Relaxed structures from a DFT study of interstitial W in PbTiO3 (P4mm)

They can include metastable forms and reference structures, such as a clean host or a free molecule. Learned potentials proposed many of the starting structures, and made any amorphous part.

A periodic cell (O36Pb12Ti12W, charge +4), relaxed in HSE06:
61
Lattice="7.6846 -3.8423 4.4826 3.8423 7.6846 -4.4826 -3.8423 7.6846 4.4826" pbc="T T T"
O 3.812 5.557 -2.647
Ti 5.801 5.779 -2.38
Ti 1.915 9.497 -2.212
O 5.772 5.594 -0.656
O 1.815 5.757 -0.536
O 1.934 9.482 -0.472
Pb 0.045 7.494 -0.036
Pb 11.385 3.82 0.115
Pb 3.918 7.467 0.115
Pb -0.056 3.733 0.211
Pb 7.548 3.813 0.179
Pb 7.664 7.538 0.159
Pb 3.747 3.797 0.617
O -0.102 9.572 1.432
O 1.783 11.547 1.423
O 1.857 -0.051 1.736
O 5.683 -0.007 1.674
O -0.036 5.688 1.697
O 1.86 7.611 1.701
O 3.811 9.566 1.702
O -0.042 1.832 1.775
O 7.617 1.849 1.757
O 3.772 1.867 1.839
O 9.587 3.764 1.752
O 3.791 5.694 1.841
O 5.724 7.567 1.779
Ti 1.967 9.495 1.795
O 1.854 3.761 1.893
O 5.672 3.766 1.864
O 7.635 5.645 1.87
Ti 5.703 9.6 2.073
Ti 9.54 1.893 2.223
Ti 1.825 5.752 2.222
Ti 1.832 1.801 2.308
Ti 5.742 1.801 2.304
Ti 5.734 5.728 2.337
Ti 0.125 11.276 2.407
O 1.481 9.955 3.457
O -2.029 9.371 3.714
O 5.753 -2.018 3.826
O -2.021 5.785 3.77
O 5.796 9.56 3.815
O 1.83 5.812 3.945
Pb 7.718 7.915 3.857
O 5.771 1.73 4.032
O 1.847 1.77 4.03
O 5.649 5.824 4.072
Pb 3.714 3.732 4.527
Pb -0.006 3.877 4.497
Pb 3.711 7.7 4.537
Pb -0.031 7.694 4.61
O 5.688 3.776 6.027
O 1.914 3.804 6.112
O -0.027 5.698 6.121
O 3.796 5.797 6.066
O 3.79 1.786 6.158
O 5.698 -0.117 6.284
O 5.823 7.64 6.316
Ti 5.746 1.905 6.513
W 5.706 5.676 6.453
Ti 1.874 5.715 6.584

A periodic cell (O36Pb12Ti12W, charge +4), relaxed in DD-RSH-CAM:
61
Lattice="7.6846 -3.8423 4.4826 3.8423 7.6846 -4.4826 -3.8423 7.6846 4.4826" pbc="T T T"
O 3.786 5.527 -2.608
Ti 5.794 5.757 -2.365
Ti 1.924 9.498 -2.207
O 5.779 5.605 -0.657
O 1.8 5.779 -0.559
O 1.954 9.48 -0.479
Pb 0.034 7.489 -0.026
Pb 11.401 3.829 0.117
Pb 3.919 7.469 0.115
Pb -0.056 3.74 0.231
Pb 7.555 3.831 0.196
Pb 7.671 7.556 0.167
Pb 3.752 3.798 0.6
O -0.094 9.593 1.36
O 1.747 11.525 1.433
O 5.681 -0.014 1.698
O 9.586 3.779 1.746
O -0.024 5.681 1.7
O 1.858 7.612 1.7
O 3.809 9.583 1.712
O 1.851 -0.068 1.753
O -0.036 1.836 1.772
O 3.773 1.864 1.817
O 7.599 1.874 1.759
O 5.653 3.769 1.844
O 3.791 5.699 1.818
O 5.727 7.575 1.767
Ti 1.968 9.487 1.774
O 1.866 3.761 1.876
O 7.637 5.65 1.87
Ti 5.703 9.599 2.08
Ti 9.521 1.921 2.216
Ti 1.837 5.745 2.221
Ti 1.842 1.802 2.309
Ti 5.736 1.802 2.304
Ti 5.73 5.732 2.325
Ti 0.028 11.262 2.35
O 1.381 9.948 3.386
O -2.035 9.305 3.728
O 5.764 -2.015 3.828
O -2.019 5.77 3.761
Pb 7.75 7.907 3.819
O 5.803 9.553 3.801
O 1.847 5.798 3.935
O 5.769 1.742 4.021
O 1.852 1.775 4.016
O 5.628 5.823 4.04
Pb 0.012 3.872 4.528
Pb 3.744 3.761 4.576
Pb -0.029 7.674 4.636
Pb 3.732 7.663 4.58
O 5.728 3.771 6.038
O 1.926 3.808 6.13
O -0.033 5.678 6.143
O 3.808 5.811 6.09
O 3.804 1.786 6.178
O 5.699 -0.114 6.29
O 5.79 7.658 6.329
Ti 5.765 1.92 6.513
W 5.752 5.692 6.493
Ti 1.886 5.716 6.6

A periodic cell (O36Pb12Ti12W, charge +3, atomic moments summing to 0.8 μB), relaxed in r2SCAN:
61
Lattice="7.6846 -3.8423 4.4826 3.8423 7.6846 -4.4826 -3.8423 7.6846 4.4826" pbc="T T T"
O 3.79 5.652 -2.686
Ti 5.774 5.783 -2.281
O 1.811 1.799 -0.746
O 1.827 5.753 -0.56
O 1.893 9.535 -0.555
O 5.769 5.732 -0.521
Pb 0.095 7.57 -0.005
Pb -0.047 3.763 0.128
Pb 7.57 3.838 0.13
Pb 11.423 3.791 0.08
Pb 3.852 7.553 0.133
Pb 7.644 7.573 0.059
Pb 3.749 11.507 0.069
Pb 3.827 3.789 0.453
O 1.856 -0.049 1.745
O 5.698 -0.043 1.718
O -0.025 1.853 1.719
O 7.589 1.911 1.722
O 9.565 3.794 1.685
O -0.018 5.691 1.678
O 1.925 7.575 1.697
O 0.001 9.441 1.738
O 3.8 9.544 1.684
O 3.778 1.851 1.8
O 1.873 3.758 1.798
O 5.699 3.788 1.84
O 3.812 5.675 1.836
O 7.63 5.697 1.808
O 5.723 7.589 1.805
O 1.823 11.472 1.797
Ti -0.121 11.389 1.985
Ti 1.957 9.466 2.134
Ti 5.679 9.608 2.074
Ti 9.471 1.944 2.161
Ti 1.853 5.709 2.206
Ti 9.607 5.681 2.164
Ti 1.844 1.834 2.262
Ti 5.72 1.826 2.25
Ti 5.722 5.706 2.314
Pb 7.7 7.838 3.633
O -2.004 5.711 3.783
O 5.753 -2.018 3.883
O 1.922 9.484 3.904
O 5.781 9.579 3.855
O 1.845 1.83 4.028
O 5.753 1.794 4.019
O 1.813 5.751 3.971
O 5.767 5.772 4.111
Pb 3.696 3.737 4.503
Pb 3.678 7.744 4.508
Pb -0.031 7.631 4.611
O 1.86 3.793 6.119
O 5.694 3.78 6.064
O 3.765 5.693 6.096
O 5.701 -0.085 6.204
O 3.78 1.807 6.156
O -0.061 5.706 6.181
O 5.614 7.687 6.224
Ti 5.772 1.916 6.483
W 5.685 5.688 6.454
Ti 1.874 5.703 6.6
